Relaxed structures: La6GaAs

In La6GaAs, one As atom in 4 was replaced by Si or Ge. All runs used one cell of 32 atoms, in which the atoms and the lattice relaxed.

La6GaAs (P4/mmm), relaxed in PBE (GPAW):
{"group": "P4/mmm", "cell": {"a": 4.908, "c": 9.8}, "sites": [["As", "1b", 0, 0, 0.5], ["Ga", "1a", 0, 0, 0], ["La", "1c", 0.5, 0.5, 0], ["La", "1d", 0.5, 0.5, 0.5], ["La", "4i", 0, 0.5, 0.2547]]}

Si substituting for As in La6GaAs (P4/mmm), 1 in 4, relaxed in PBE (GPAW):
{"group": "I4/mmm", "cell": {"a": 9.829, "c": 19.573}, "sites": [["As", "2b", 0, 0, 0.5], ["As", "4c", 0, 0.5, 0], ["Ga", "4d", 0, 0.5, 0.25], ["Ga", "4e", 0, 0, 0.2509], ["La", "8f", 0.25, 0.25, 0.25], ["La", "8h", 0.2444, 0.2444, 0], ["La", "16n", 0, 0.2482, 0.3788], ["La", "16n", 0, 0.2505, 0.1234], ["Si", "2a", 0, 0, 0]]}

Ge substituting for As in La6GaAs (P4/mmm), 1 in 4, relaxed in PBE (GPAW):
{"group": "I4/mmm", "cell": {"a": 9.833, "c": 19.603}, "sites": [["As", "2b", 0, 0, 0.5], ["As", "4c", 0, 0.5, 0], ["Ga", "4d", 0, 0.5, 0.25], ["Ga", "4e", 0, 0, 0.2505], ["Ge", "2a", 0, 0, 0], ["La", "8f", 0.25, 0.25, 0.25], ["La", "8h", 0.2481, 0.2481, 0], ["La", "16n", 0, 0.2492, 0.3781], ["La", "16n", 0, 0.2516, 0.1235]]}
